Relaxed structures: TaReS2Te2

Biaxial strain was applied to TaReS2Te2 in the (010) plane. Positive strain is tensile. Indices refer to the conventional cell of the ordered crystal (Imm2). On the cubic axes of the simpler crystal in which Ta and Re aren't told apart, (010) is of the type {110}. The atoms and the rest of the lattice relaxed, so that the only stress is the imposed one.

TaReS2Te2 (Imm2), -1.5% biaxial strain in the (010) plane, relaxed in r2SCAN (VASP):
{"group": "Imm2", "cell": {"a": 6.99, "b": 7.721, "c": 10.133}, "sites": [["Re", "4c", 0.1958, 0, 0.9013], ["S", "4c", 0.2497, 0, 0.1364], ["S", "4d", 0, 0.246, 0.8619], ["Ta", "4d", 0, 0.2049, 0.092], ["Te", "4c", 0.2446, 0, 0.63], ["Te", "4d", 0, 0.2729, 0.3784]]}

TaReS2Te2 (Imm2), -1.5% biaxial strain in the (010) plane, relaxed in PBEsol (VASP):
{"group": "Imm2", "cell": {"a": 6.919, "b": 7.579, "c": 10.033}, "sites": [["Re", "4c", 0.1969, 0, 0.9015], ["S", "4c", 0.245, 0.5, 0.6371], ["S", "4d", 0, 0.2492, 0.8605], ["Ta", "4d", 0, 0.2053, 0.0933], ["Te", "4c", 0.2417, 0, 0.6291], ["Te", "4d", 0, 0.2701, 0.3785]]}

TaReS2Te2 (Imm2), +1.5% biaxial strain in the (010) plane, relaxed in r2SCAN (VASP):
{"group": "Imm2", "cell": {"a": 7.203, "b": 7.484, "c": 10.442}, "sites": [["Re", "4c", 0.1927, 0, 0.9017], ["S", "4c", 0.2448, 0, 0.1295], ["S", "4d", 0, 0.2531, 0.8665], ["Ta", "4d", 0, 0.2108, 0.0906], ["Te", "4c", 0.2405, 0, 0.6366], ["Te", "4d", 0, 0.2718, 0.3751]]}

TaReS2Te2 (Imm2), +1.5% biaxial strain in the (010) plane, relaxed in PBEsol (VASP):
{"group": "Imm2", "cell": {"a": 7.13, "b": 7.33, "c": 10.338}, "sites": [["Re", "4c", 0.194, 0, 0.902], ["S", "4c", 0.2497, 0.5, 0.6301], ["S", "4d", 0, 0.2565, 0.8651], ["Ta", "4d", 0, 0.2113, 0.0918], ["Te", "4c", 0.2366, 0, 0.6363], ["Te", "4d", 0, 0.269, 0.3746]]}

TaReS2Te2 (Imm2), +3% biaxial strain in the (010) plane, relaxed in r2SCAN (VASP):
{"group": "Imm2", "cell": {"a": 7.309, "b": 7.368, "c": 10.596}, "sites": [["Re", "4c", 0.1914, 0, 0.0977], ["S", "4c", 0.2425, 0, 0.8735], ["S", "4d", 0, 0.2559, 0.1316], ["Ta", "4d", 0, 0.2137, 0.9102], ["Te", "4c", 0.239, 0, 0.3603], ["Te", "4d", 0, 0.2713, 0.6267]]}

TaReS2Te2 (Imm2), +3% biaxial strain in the (010) plane, relaxed in PBEsol (VASP):
{"group": "Imm2", "cell": {"a": 7.203, "b": 7.235, "c": 10.491}, "sites": [["Re", "4d", 0, 0.1926, 0.9025], ["S", "4c", 0.2401, 0.5, 0.367], ["S", "4d", 0, 0.2478, 0.127], ["Ta", "4c", 0.2147, 0, 0.091], ["Te", "4c", 0.232, 0.5, 0.8724], ["Te", "4d", 0, 0.2344, 0.6401]]}

TaReS2Te2 (Imm2), +3% biaxial strain in the (010) plane, other dimensions held, relaxed in r2SCAN (VASP):
{"group": "Imm2", "cell": {"a": 7.309, "b": 7.596, "c": 10.596}, "sites": [["Re", "4c", 0.1915, 0, 0.902], ["S", "4c", 0.2405, 0, 0.127], ["S", "4d", 0, 0.2489, 0.8683], ["Ta", "4d", 0, 0.2097, 0.0897], ["Te", "4c", 0.2442, 0, 0.6387], ["Te", "4d", 0, 0.2755, 0.3743]]}

TaReS2Te2 (Imm2), +3% biaxial strain in the (010) plane, other dimensions held, relaxed in PBEsol (VASP):
{"group": "Imm2", "cell": {"a": 7.235, "b": 7.453, "c": 10.491}, "sites": [["Re", "4c", 0.1928, 0, 0.9024], ["S", "4c", 0.2457, 0, 0.1277], ["S", "4d", 0, 0.2518, 0.867], ["Ta", "4d", 0, 0.21, 0.0909], ["Te", "4c", 0.2409, 0, 0.6387], ["Te", "4d", 0, 0.2734, 0.3734]]}
